AuCuIn2Si4 (P3m1)

AuCuIn2Si4 was built from AuCuIn2Sn4 (P3m1; itself made from AuSn by substitution) by replacing Sn by Si.

VASP relaxed the cell in r2SCAN, with PBE PAW potentials (Si, Cu, In_d, Au), a 500 eV cutoff, Gaussian smearing of 0.1 eV. A copy was also relaxed with PBEsol (GPAW), the machine-learned potential PET-MAD-S 1.6 and BEEF-vdW (VASP).

Computing times, on virtual CPUs of a shared Intel Xeon server
Method | k-points | One run
r2SCAN (VASP) | 10×10×3 | not given
PBEsol (GPAW) | 10×10×3 | 1.7 min on 2 CPUs
BEEF-vdW (VASP) | 10×10×3 | not given
PET-MAD-S 1.6 | n/a | under 1 s on 1 CPU
One run is the wall time to compute the 8-atom cell from scratch, at fixed geometry with those k-points, plus any analysis of its bands, orbitals and charges, which differs between methods.

A machine-learned potential finds that this structure, once disturbed, distorts and gains at least 7 meV per atom. In a related crystal, the density of states at E_F still moved on a denser k-mesh. BEEF-vdW is a GGA with nonlocal correlation for dispersion forces, fitted with surface chemistry in mind. The density of states is a broadened average over interpolated bands, and can be 20% or more from the value at the Fermi level itself.

The crystal is trigonal (P3m1). Its primitive cell in fractional coordinates:
a, b, c = 3.901, 3.901, 11.622 Å; α, β, γ = 90°, 90°, 120°
Cu 0 0 0.7581
In 0 0 0.2429
In 0 0 0.5241
Si 0.6667 0.3333 0.3813
Si 0.3333 0.6667 0.0779
Si 0.6667 0.3333 0.8403
Si 0.3333 0.6667 0.692
Au 0 0 0.9834

At 0 K, PET-MAD-S 1.6 finds almost no stiffness against one strain. In r2SCAN it is unstable against its elements.

Property | r2SCAN | PBEsol | PET-MAD-S 1.6 | BEEF-vdW
Formation energy (eV/atom) | 0.310 | 0.223 | 0.300 | 0.357
Volume per atom (Å³) | 19.15 | 18.82 | 19.00 | 20.04
Density of states at E_F (states/eV per atom) | 0.41 | 0.43 | n/a | 0.48

It has no band gap in r2SCAN.